Sr4Mg5La (P4/mmm)

The starting structure is a calculated one from the Alexandria database (agm006054636).

Our DFT code relaxed the cell in r2SCAN, with our DFT code's soft PAW datasets, plane waves to 500 eV, Gaussian smearing of 0.1 eV. That geometry also served for the hybrid HSE06 (our DFT code). A copy was also relaxed with PBEsol (our DFT code) and the machine-learned potential PET-OMat-S.

Computing times, on virtual CPUs of a shared AMD EPYC server
Method | k-points | One run
r2SCAN (our DFT code) | 8×8×2 | 73 s on 1 CPU
r2SCAN (VASP) | 8×8×2 | not given
PBEsol (our DFT code) | 8×8×2 | 50 s on 1 CPU
rMS-RPBEl (VASP) | 8×8×2 | not given
r2SCAN+SOC (our DFT code) | 8×8×2 | 76 s on 2 CPUs
HSE06 (our DFT code) | 8×8×2 | 40 s on 8 CPUs
PET-OMat-S | n/a | under 1 s on 1 CPU
One run is the wall time to compute the 10-atom cell from scratch, at fixed geometry with those k-points, plus any analysis of its bands, orbitals and charges, which differs between methods.

HSE06 tends to make a metal's bands too wide and its moments too large, so a GGA is often nearer to measurement. The density of states is a broadened average over interpolated bands, and can be 20% or more from the value at the Fermi level itself.

The crystal is tetragonal (P4/mmm). Its primitive cell in extended XYZ format, in Å:
10
Lattice="4.1227 0 0 0 4.1227 0 0 0 21.0135" pbc="T T T"
Mg 2.061 2.061 10.507
Mg 2.061 2.061 1.861
Mg 2.061 2.061 19.153
Mg 2.061 2.061 6.209
Mg 2.061 2.061 14.804
Sr 0 0 4.052
Sr 0 0 16.962
Sr 0 0 8.342
Sr 0 0 12.672
La 0 0 0

Property | Method and value
Formation energy (eV/atom) | r2SCAN gives −0.057, PBEsol gives −0.061, PET-OMat-S gives −0.056
Volume per atom (Å³) | r2SCAN gives 35.72, PBEsol gives 33.96, PET-OMat-S gives 35.29
Bulk modulus (GPa) | PBEsol gives 24, PET-OMat-S gives 21
Density of states at E_F (states/eV per atom) | r2SCAN gives 0.93, HSE06 gives 0.82, PBEsol gives 0.89
Shear modulus (GPa) | PBEsol gives 15, PET-OMat-S gives 14
Debye temperature from elasticity (K) | PBEsol gives 228, PET-OMat-S gives 218
Highest phonon at Γ (cm⁻¹) | PBEsol gives 183, PET-OMat-S gives 172

It has no band gap in r2SCAN, and the states at the Fermi level are mainly Mg p, Sr d and La d. It has none in HSE06 either.

At 0 K, PBEsol finds no imaginary vibration at the zone centre.